Relaxed structures: GeSi3

In GeSi3, every Ge atom was replaced by C or Sn. Each began in the structure of GeSi3, and the atoms and the lattice relaxed within its symmetry.

SnSi3 (P3m1), held on the lattice of GeSi3, relaxed in PBE (GPAW):
{"group": "P3m1", "cell": {"a": 3.903, "c": 6.446}, "sites": [["Si", "1a", 0, 0, 0.9579], ["Si", "1c", "2/3", "1/3", 0.0594], ["Si", "1c", "2/3", "1/3", 0.4142], ["Sn", "1a", 0, 0, 0.5686]]}
